Tetragonal Y2Zn2Pb from first principles

Y2Zn2Pb was modelled from Y2Zn2In (P4/mbm) by replacing In by Pb.

The geometry is from r2SCAN (our DFT code, 500 eV cutoff) under symmetry constraints. Values from the hybrid HSE06 (our DFT code), PBEsol (our DFT code) and the machine-learned potential PET-OMAD-S follow a separate relaxation.

Computing times, on virtual CPUs of a shared Intel Xeon server
Method | k-points | One run
r2SCAN (our DFT code) | 5×5×7 | 2.2 min on 1 CPU
PBEsol (our DFT code) | 5×5×7 | 52 s on 1 CPU
r2SCAN+rVV10 (our DFT code) | 5×5×7 | 76 s on 1 CPU
r2SCAN-L (VASP) | 5×5×7 | not given
HSE06 (our DFT code) | 5×5×7 | 96 s on 8 CPUs
HSEsol (our DFT code) | 5×5×7 | 90 s on 6 CPUs
PET-OMAD-S | n/a | under 1 s on 1 CPU
One run is the wall time to compute the 10-atom cell from scratch, at fixed geometry with those k-points, plus any analysis of its bands, orbitals and charges, which differs between methods.

HSE06 tends to make a metal's bands too wide and its moments too large, so a GGA is often nearer to measurement. The density of states is a broadened average over interpolated bands, and can be 20% or more from the value at the Fermi level itself.

The crystal is tetragonal (P4/mbm). Its primitive cell in POSCAR format:
Y2Zn2Pb
1.0
7.1911 0 0
0 7.1911 0
0 0 4.4855
Zn Y Pb
4 4 2
Direct
0.3793 0.8793 0.5
0.6207 0.1207 0.5
0.1207 0.3793 0.5
0.8793 0.6207 0.5
0.1709 0.6709 0
0.8291 0.3291 0
0.3291 0.1709 0
0.6709 0.8291 0
0 0 0.5
0.5 0.5 0.5

Property | Method and value
Formation energy (eV/atom) | r2SCAN gives −0.521, HSE06 gives −0.508, PBEsol gives −0.454, PET-OMAD-S gives −0.469
Volume per atom (Å³) | r2SCAN gives 23.20, HSE06 gives 23.52, PBEsol gives 22.49, PET-OMAD-S gives 22.55
Bulk modulus (GPa) | r2SCAN gives 68, PBEsol gives 69, PET-OMAD-S gives 62
Density of states at E_F (states/eV per atom) | r2SCAN gives 0.39, HSE06 gives 0.32, PBEsol gives 0.52
Shear modulus (GPa) | r2SCAN gives 43, PBEsol gives 41, PET-OMAD-S gives 37
Debye temperature from elasticity (K) | r2SCAN gives 278, PBEsol gives 271, PET-OMAD-S gives 259
Highest phonon at Γ (cm⁻¹) | PBEsol gives 220, PET-OMAD-S gives 212

It has no band gap in r2SCAN. It has none in HSE06 or HSEsol either.

At 0 K, PBEsol finds no imaginary vibration at the zone centre.